Relaxed structures: SnGeSe4

In SnGeSe4, every Se atom was replaced by S or Te. Each began in the structure of SnGeSe4, and the atoms and the lattice relaxed within its symmetry.

SnGeSe4 (P-42c), relaxed in LDA (GPAW):
{"group": "P-42c", "cell": {"a": 5.615, "c": 10.154}, "sites": [["Ge", "2b", 0, 0.5, 0.75], ["Se", "8n", 0.2765, 0.2778, 0.6247], ["Sn", "2e", 0, 0, 0]]}

SnGeS4 (P-42c), relaxed in LDA (GPAW):
{"group": "P-42c", "cell": {"a": 5.4, "c": 9.606}, "sites": [["Ge", "2b", 0, 0.5, 0.75], ["S", "8n", 0.2663, 0.2765, 0.6266], ["Sn", "2e", 0, 0, 0]]}

SnGeTe4 (P-42c), relaxed in LDA (GPAW):
{"group": "P-42c", "cell": {"a": 5.885, "c": 11.278}, "sites": [["Ge", "2b", 0, 0.5, 0.75], ["Sn", "2e", 0, 0, 0], ["Te", "8n", 0.2778, 0.2944, 0.1236]]}

SnGeS4 (P-42c), held on the lattice of SnGeSe4, relaxed in LDA (GPAW):
{"group": "P-42c", "cell": {"a": 5.616, "c": 10.152}, "sites": [["Ge", "2b", 0, 0.5, 0.75], ["S", "8n", 0.2448, 0.279, 0.625], ["Sn", "2e", 0, 0, 0]]}
